Relaxed structures: InNbO4

In InNbO4, one In atom in 4 was replaced by Na or P. All runs used one cell of 24 atoms, in which the atoms and the lattice relaxed.

Na substituting for In in InNbO4 (P2/c), 1 in 4, spin-polarized, relaxed in r2SCAN:
24
Lattice="-4.7538 0 -5.1698 5.0128 0 -5.2208 -4.8833 -5.8927 0.0255" pbc="T T T"
Nb -2.215 -3.983 -9.079
In 0.253 -0.984 -9.079
O -5.841 -5.201 -8.406
O -1.129 -2.294 -8.133
O -3.242 -3.488 -7.507
O 1.403 -0.79 -7.317
Nb -2.212 -1.91 -6.563
Na -4.721 -4.829 -6.469
O -1.079 -0.79 -5.671
O 3.882 -0.753 -5.746
O -1.327 -3.613 -5.597
O -6.201 -3.488 -5.43
O 1.453 -2.294 -4.856
O -3.302 -2.293 -4.766
O -8.467 -5.161 -4.659
O -3.602 -5.201 -4.531
Nb -2.345 -4.057 -3.884
In 0.071 -0.984 -3.91
O -5.988 -5.161 -3.058
O -1.387 -2.293 -3.002
O -3.362 -3.613 -2.171
O 1.196 -0.753 -2.072
In -4.851 -4.867 -1.273
Nb -2.477 -1.91 -1.204

Na substituting for In in InNbO4 (P2/c), 1 in 4, spin-polarized, relaxed in PBEsol:
24
Lattice="-4.7802 0 -5.1735 4.9988 0 -5.186 -4.8895 -5.8576 0.0062" pbc="T T T"
Nb -2.253 -3.945 -9.061
In 0.227 -1.015 -9.063
O -5.892 -5.179 -8.435
O -1.184 -2.284 -8.108
O -3.272 -3.458 -7.497
O 1.387 -0.796 -7.309
Na -4.753 -4.795 -6.468
Nb -2.296 -1.893 -6.521
O 3.868 -0.717 -5.713
O -1.342 -3.572 -5.575
O -1.114 -0.796 -5.641
O -6.234 -3.458 -5.44
O -3.384 -2.339 -4.839
O 1.457 -2.284 -4.841
O -8.502 -5.127 -4.673
O -3.614 -5.179 -4.502
Nb -2.363 -3.983 -3.882
In 0.046 -1.015 -3.887
O -6.003 -5.127 -3.077
O -1.342 -2.339 -2.924
O -3.384 -3.572 -2.188
O 1.186 -0.717 -2.062
In -4.862 -4.812 -1.289
Nb -2.43 -1.893 -1.242

Na substituting for In in InNbO4 (P2/c), 1 in 4, spin-polarized, relaxed in r2SCAN+rVV10:
24
Lattice="-4.745 0 -5.1585 4.9934 0 -5.2 -4.8692 -5.8655 0.0207" pbc="T T T"
Nb -2.217 -3.968 -9.053
In 0.244 -0.987 -9.05
O -5.834 -5.188 -8.375
O -1.13 -2.294 -8.104
O -3.254 -3.467 -7.49
O 1.395 -0.77 -7.295
Na -4.714 -4.804 -6.453
Nb -2.215 -1.894 -6.539
O -1.085 -0.77 -5.653
O 3.865 -0.74 -5.722
O -1.323 -3.589 -5.576
O -6.174 -3.467 -5.417
O -3.309 -2.292 -4.765
O 1.44 -2.294 -4.844
O -8.445 -5.147 -4.657
O -3.594 -5.188 -4.531
Nb -2.341 -4.042 -3.874
In 0.067 -0.987 -3.898
O -5.977 -5.147 -3.05
O -1.374 -2.292 -2.984
O -3.36 -3.589 -2.172
O 1.191 -0.74 -2.068
In -4.838 -4.836 -1.274
Nb -2.467 -1.894 -1.209

P substituting for In in InNbO4 (P2/c), 1 in 4, relaxed in r2SCAN:
24
Lattice="-4.7577 -0.0055 -5.2239 4.7418 -0.0101 -5.0205 -4.7466 -5.9873 -0.1108" pbc="T T T"
O -3.628 -5.19 -9.732
Nb -2.339 -4.036 -8.981
In -0.09 -0.994 -8.861
O -1.451 -2.442 -8.013
O 1.236 -0.901 -7.217
O -3.564 -3.68 -7.14
Nb -2.447 -1.89 -6.375
P -4.631 -4.644 -6.331
O -5.866 -3.698 -5.545
O -1.371 -3.583 -5.528
O -1.232 -0.844 -5.544
O -3.805 -5.049 -4.974
O -3.489 -2.314 -4.793
O 1.414 -2.418 -4.717
Nb -2.363 -3.955 -3.897
In 0.028 -1.014 -3.889
O -1.47 -5.423 -3.428
O -5.913 -5.241 -3.172
O -1.268 -2.486 -2.972
O -3.381 -3.66 -2.225
O 1.118 -0.71 -2.083
Nb -2.353 -1.977 -1.363
In -4.759 -4.968 -1.331
O -1.109 -0.794 -0.574

P substituting for In in InNbO4 (P2/c), 1 in 4, relaxed in PBEsol:
24
Lattice="-4.749 -0.0063 -5.2079 4.7343 -0.0097 -5.0063 -4.7393 -5.9714 -0.1102" pbc="T T T"
O -3.621 -5.182 -9.708
Nb -2.342 -4.02 -8.95
In -0.084 -0.992 -8.835
O -1.442 -2.438 -7.99
O 1.229 -0.881 -7.183
O -3.545 -3.678 -7.137
Nb -2.435 -1.891 -6.361
P -4.629 -4.651 -6.32
O -5.868 -3.69 -5.529
O -1.369 -3.564 -5.513
O -1.221 -0.824 -5.543
O -3.793 -5.037 -4.952
O -3.48 -2.318 -4.781
O 1.407 -2.417 -4.698
Nb -2.366 -3.939 -3.885
In 0.02 -1.01 -3.874
O -1.454 -5.399 -3.405
O -5.902 -5.231 -3.163
O -1.27 -2.482 -2.959
O -3.379 -3.639 -2.217
O 1.122 -0.712 -2.078
Nb -2.354 -1.978 -1.354
In -4.754 -4.956 -1.326
O -1.109 -0.795 -0.57

P substituting for In in InNbO4 (P2/c), 1 in 4, relaxed in r2SCAN+rVV10:
24
Lattice="-4.7477 -0.008 -5.2093 4.7258 -0.0092 -5.0011 -4.7357 -5.9656 -0.1142" pbc="T T T"
O -3.629 -5.181 -9.703
Nb -2.349 -4.026 -8.942
In -0.091 -0.993 -8.825
O -1.441 -2.438 -7.985
O 1.234 -0.883 -7.188
O -3.555 -3.668 -7.132
Nb -2.44 -1.879 -6.358
P -4.635 -4.632 -6.322
O -5.853 -3.686 -5.535
O -1.365 -3.563 -5.51
O -1.233 -0.822 -5.529
O -3.799 -5.039 -4.968
O -3.486 -2.312 -4.782
O 1.405 -2.414 -4.697
Nb -2.369 -3.946 -3.888
In 0.025 -1.01 -3.879
O -1.479 -5.413 -3.409
O -5.9 -5.233 -3.165
O -1.261 -2.483 -2.963
O -3.382 -3.638 -2.221
O 1.114 -0.704 -2.079
Nb -2.342 -1.969 -1.358
In -4.75 -4.95 -1.329
O -1.103 -0.789 -0.566
